Relaxed structures from a DFT study of ZnO (P63mc) with In on 1.39% of the Zn sites (5.9×10²⁰ cm⁻³); periodic array of neutral dopants, at the undoped r2SCAN lattice

They can include metastable forms, forms that only their symmetry keeps from distorting, and reference structures, such as a clean host or a free molecule. Many lattices were held, and may come from another functional.

A doped cell (1 In, 72 O and 71 Zn atoms), relaxed in r2SCAN on the undoped crystal's lattice:
144
Lattice="-9.7064 -5.604 0 -9.7064 5.604 0 0 0 -15.6349" pbc="T T T"
Zn -12.978 -3.677 -15.63
Zn -9.67 -3.677 -15.63
Zn -17.726 -0.932 -15.63
Zn -4.922 -0.932 -15.63
Zn -12.974 1.807 -15.63
Zn -9.674 1.807 -15.63
O -9.71 -3.738 -13.661
O -6.474 -3.738 -13.663
O -14.56 -0.934 -13.662
O -11.324 -0.931 -13.663
O -8.089 -0.934 -13.662
O -4.849 -0.936 -13.661
O -12.942 1.872 -13.661
O -9.706 1.872 -13.661
O -6.468 1.866 -13.663
O -3.232 1.866 -13.661
O -8.092 4.668 -13.661
O -1.618 -0.934 -13.588
Zn -8.088 -4.669 -13.022
Zn -11.324 -4.624 -12.971
Zn -12.942 -1.862 -13.025
Zn -9.706 -1.862 -13.025
Zn -6.476 -1.871 -13.025
Zn -3.275 -1.891 -12.971
Zn -14.565 0.931 -13.025
Zn -11.324 0.933 -13.022
Zn -8.083 0.931 -13.025
Zn -4.854 0.935 -13.022
Zn -9.667 3.713 -12.971
Zn -6.466 3.733 -13.025
O -12.942 -1.87 -11.053
O -9.707 -1.87 -11.053
O -6.469 -1.867 -11.053
O -14.558 0.935 -11.053
O -8.09 0.935 -11.053
O -6.473 3.737 -11.053
O -8.091 -4.671 -11.05
O -3.236 -1.868 -11.02
O -11.324 0.937 -11.05
O -4.851 0.933 -11.05
O -1.618 0.935 -11.02
O -9.706 3.736 -11.02
Zn -9.698 -3.73 -10.405
Zn -6.471 -3.736 -10.424
Zn -17.786 -0.93 -10.405
Zn -14.56 -0.934 -10.425
Zn -11.324 -0.934 -10.424
Zn -8.089 -0.934 -10.425
Zn -4.862 -0.93 -10.405
Zn -1.618 -0.934 -10.39
Zn -12.943 1.858 -10.405
Zn -9.706 1.858 -10.405
Zn -6.471 1.868 -10.424
Zn -3.243 1.874 -10.405
O -14.56 -0.934 -8.451
O -8.089 -0.934 -8.451
O -12.94 -3.736 -8.432
O -9.709 -3.736 -8.432
O -6.472 -3.737 -8.45
O -11.324 -0.932 -8.45
O -4.852 -0.936 -8.432
O -1.618 -0.934 -8.418
O -12.943 1.87 -8.432
O -9.705 1.87 -8.432
O -6.47 1.867 -8.45
O -8.09 4.668 -8.432
Zn -11.324 -4.668 -7.8
Zn -8.087 -4.669 -7.819
Zn -12.942 -1.863 -7.822
Zn -9.707 -1.863 -7.822
Zn -6.475 -1.871 -7.822
Zn -3.237 -1.869 -7.8
Zn -14.564 0.932 -7.822
Zn -11.324 0.932 -7.819
Zn -8.085 0.932 -7.822
Zn -4.855 0.935 -7.819
Zn -9.705 3.735 -7.8
Zn -6.467 3.733 -7.822
O -8.086 -4.669 -5.844
O -12.941 -1.864 -5.846
O -9.707 -1.864 -5.846
O -6.474 -1.871 -5.846
O -3.233 -1.866 -5.814
O -14.563 0.933 -5.846
O -11.324 0.931 -5.844
O -8.085 0.933 -5.846
O -4.856 0.935 -5.844
O -1.618 0.931 -5.814
O -9.709 3.738 -5.814
O -6.468 3.733 -5.846
Zn -12.952 -3.728 -5.228
Zn -9.697 -3.728 -5.228
Zn -6.47 -3.736 -5.222
Zn -17.783 -0.93 -5.228
Zn -14.56 -0.934 -5.227
Zn -11.324 -0.935 -5.222
Zn -8.089 -0.934 -5.227
Zn -4.865 -0.93 -5.228
Zn -1.618 -0.934 -5.195
Zn -12.944 1.856 -5.228
Zn -9.704 1.856 -5.228
Zn -6.472 1.868 -5.222
O -12.956 -3.724 -3.246
O -9.692 -3.724 -3.246
O -6.472 -3.736 -3.243
O -17.778 -0.928 -3.246
O -14.56 -0.934 -3.249
O -11.324 -0.933 -3.243
O -8.089 -0.934 -3.249
O -4.87 -0.928 -3.246
O -1.618 -0.934 -3.175
O -12.945 1.85 -3.246
O -9.703 1.85 -3.246
O -6.47 1.868 -3.243
Zn -11.324 -4.626 -2.68
Zn -3.273 -1.89 -2.68
Zn -9.669 3.714 -2.68
Zn -8.084 -4.667 -2.617
Zn -16.165 -1.873 -2.624
Zn -12.944 -1.855 -2.624
Zn -9.704 -1.855 -2.624
Zn -6.483 -1.873 -2.624
Zn -14.57 0.926 -2.624
Zn -11.324 0.929 -2.617
Zn -8.079 0.926 -2.624
Zn -4.858 0.937 -2.617
O -11.324 -4.578 -0.665
O -3.315 -1.914 -0.665
O -9.627 3.69 -0.665
O -8.107 -4.681 -0.634
O -6.494 -1.886 -0.644
O -12.938 -1.839 -0.644
O -9.71 -1.839 -0.644
O -14.586 0.923 -0.644
O -8.062 0.923 -0.644
O -4.835 0.923 -0.634
O -11.324 0.956 -0.634
O -6.448 3.718 -0.644
Zn -6.485 -3.744 -0.004
Zn -14.56 -0.934 -0.002
Zn -11.324 -0.918 -0.004
Zn -8.089 -0.934 -0.002
In -1.618 -0.934 -0.027
Zn -6.457 1.86 -0.004
